Computed properties of MgThI4Br2 (C2/m)

This crystal was built from MgThI6 (P-31m) by replacing 33.3% of the I by Br in an ordered pattern.

We optimised the atoms and lattice with plane-wave r2SCAN+D3(BJ) in our DFT code, keeping the symmetry. We then ran the hybrid DD-r2SCANH (VASP) on the result. For comparison we relaxed it with the hybrid HSE06+D3(BJ) (our DFT code) and rVV10 (our DFT code).

Computing times, on virtual CPUs of a shared AMD EPYC server
Method | k-points | One run
r2SCAN+D3(BJ) (our DFT code) | 4×4×4 | 62 s on 1 CPU
rVV10 (our DFT code) | 4×4×4 | 39 s on 1 CPU
r2SCAN+rVV10 (VASP) | 4×4×4 | not given
DD-r2SCANH (VASP) | 3×3×2 | not given
HSE06+D3(BJ) (our DFT code) | 3×3×3 | 52 s on 2 CPUs
One run is the wall time to compute the 8-atom cell from scratch, at fixed geometry with those k-points, plus any analysis of its bands, orbitals and charges, which differs between methods. One run of DD-r2SCANH (VASP) leaves out the run for its permittivity. Semilocal runs correct the energies, forces and stresses of HSE06+D3(BJ) (our DFT code) for a coarse k-mesh, and a single run's time leaves them out.

Spin-orbit coupling is left out of the properties listed below, though the crystal holds I and Th. The formation energy's elemental references include the Br2 molecule and the I2 molecule. HSE06+D3(BJ) (our DFT code): In tests on layered crystals, this functional made a layer's own lattice about 1% too small, and put the layers about 3% too close. DD-r2SCANH is a dielectric-dependent global hybrid on r2SCAN, whose share of exact exchange is 1/ε∞. By the cell's electronic permittivity in r2SCAN, 1/ε∞ is 27.3%. The HSE06+D3(BJ) k-mesh is coarse, which can put its gap about 0.05 eV off.

data_MgThI4Br2
_symmetry_space_group_name_H-M 'C2/m'
_symmetry_Int_Tables_number 12
_cell_length_a 7.015
_cell_length_b 12.855
_cell_length_c 7.22
_cell_angle_alpha 90
_cell_angle_beta 93.96
_cell_angle_gamma 90
loop_
_atom_site_label
_atom_site_fract_x
_atom_site_fract_y
_atom_site_fract_z
Mg1 0 0 0
Br1 0.7002 0 0.2135
I1 0.1815 0.1592 0.2474
Th1 0 0 0.5

Property | r2SCAN+D3(BJ) | HSE06+D3(BJ) | rVV10 | DD-r2SCANH
Band gap (eV) | 3.25 | 3.56 | 2.65 | 4.81
Formation energy (eV/atom) | −1.722 | n/a | −1.622 | n/a
Volume per atom (Å³) | 40.60 | 37.68 | 39.60 | n/a
Bulk modulus (GPa) | n/a | 14 | 13 | n/a
Harmonic-mean electron mass (m_e) | n/a | 0.969 | n/a | n/a
Harmonic-mean hole mass (m_e) | 1.69 | 1.40 | 1.46 | n/a
Shear modulus (GPa) | n/a | 8 | 7 | n/a

In r2SCAN+D3(BJ) the gap is direct; the valence edge is mainly I p; the conduction edge is mainly Th d.

At 0 K, r2SCAN+D3(BJ) finds no imaginary vibration at the zone centre.